Relaxed structures: GaVS2Se2

Shear strain was applied to GaVS2Se2 between [001] and [010]. The strain is the decrease of the right angle between them, in hundredths of a radian. Indices refer to the conventional cell of the ordered crystal (Pm). On the hexagonal axes of the simpler crystal in which V and Ga aren't told apart, [001] is of the type <10-10> and [010] is of the type <11-20>. Only the atoms relaxed in the strained cells.

GaVS2Se2 (Pm), +1.2% shear strain between [001] and [010], spin-polarized, relaxed in PBE+D3(BJ) (VASP):
6
Lattice="-0.0678 -0.0004 -5.6875 0.0199 3.2981 0 6.2231 0.0372 0.0028" pbc="T T T"
V 2.973 1.674 -5.471
S 1.042 1.657 -4.28
S 4.097 3.313 -4.311
Se 2.184 0.019 -1.498
Se 5.011 1.673 -1.464
Ga 0.118 3.298 -0.032

GaVS2Se2 (Pm), +2.4% shear strain between [001] and [010], spin-polarized, relaxed in PBE+D3(BJ) (VASP):
6
Lattice="-0.0678 -0.0008 -5.6875 0.0398 3.2981 0 6.2231 0.0743 0.0028" pbc="T T T"
V 2.982 1.699 -5.472
S 1.052 1.666 -4.279
S 4.116 3.328 -4.312
Se 2.185 0.039 -1.499
Se 5.022 1.697 -1.464
Ga 0.137 3.298 -0.029

GaVS2Se2 (Pm), +3.6% shear strain between [001] and [010], spin-polarized, relaxed in PBE+D3(BJ) (VASP):
6
Lattice="-0.0678 -0.0012 -5.6875 0.0597 3.2981 0 6.2231 0.1115 0.0028" pbc="T T T"
V 2.991 1.723 -5.475
S 1.062 1.675 -4.278
S 4.133 3.342 -4.313
Se 2.186 0.059 -1.5
Se 5.034 1.721 -1.464
Ga 0.157 3.299 -0.026
